Relaxed structures: InGaNAs

One point defect at a time was put into InGaNAs: N vacancy; As vacancy. The perfect cell has 36 atoms. Its lattice was held, and the atoms relaxed.

A neutral N vacancy in InGaNAs (P3m1), 36-atom cell, relaxed in PBEsol (Quantum ESPRESSO):
{"group": "R3m", "cell": {"a": 11.238, "c": 18.563}, "sites": [["As", "9b", 0.1048, 0.2096, 0.1338], ["As", "9b", 0.1106, 0.2211, 0.7937], ["As", "9b", 0.1106, 0.2213, 0.4579], ["Ga", "3a", 0, 0, 0.2131], ["Ga", "3a", 0, 0, 0.5134], ["Ga", "3a", 0, 0, 0.8484], ["Ga", "18c", 0.0005, 0.3336, 0.5139], ["In", "9b", 0.1003, 0.5501, 0.9816], ["In", "9b", 0.1098, 0.2196, 0.9876], ["In", "9b", 0.1106, 0.2212, 0.6517], ["N", "3a", 0, 0, 0.6181], ["N", "3a", 0, 0, 0.953], ["N", "18c", 0.0051, 0.3351, 0.6191]]}

A neutral As vacancy in InGaNAs (P3m1), 36-atom cell, relaxed in PBEsol (Quantum ESPRESSO):
{"group": "R3m", "cell": {"a": 11.238, "c": 18.563}, "sites": [["As", "3a", 0, 0, 0.5779], ["As", "3a", 0, 0, 0.9062], ["As", "18c", 0.0113, 0.3433, 0.9069], ["Ga", "9b", 0.1844, 0.0922, 0.2936], ["Ga", "9b", 0.2209, 0.4417, 0.6245], ["Ga", "9b", 0.221, 0.4421, 0.2938], ["In", "3a", 0, 0, 0.0814], ["In", "3a", 0, 0, 0.4382], ["In", "3a", 0, 0, 0.7632], ["In", "18c", 0.0031, 0.3358, 0.097], ["N", "9b", 0.2157, 0.1079, 0.3981], ["N", "9b", 0.2214, 0.4427, 0.7308], ["N", "9b", 0.2215, 0.4431, 0.3994]]}
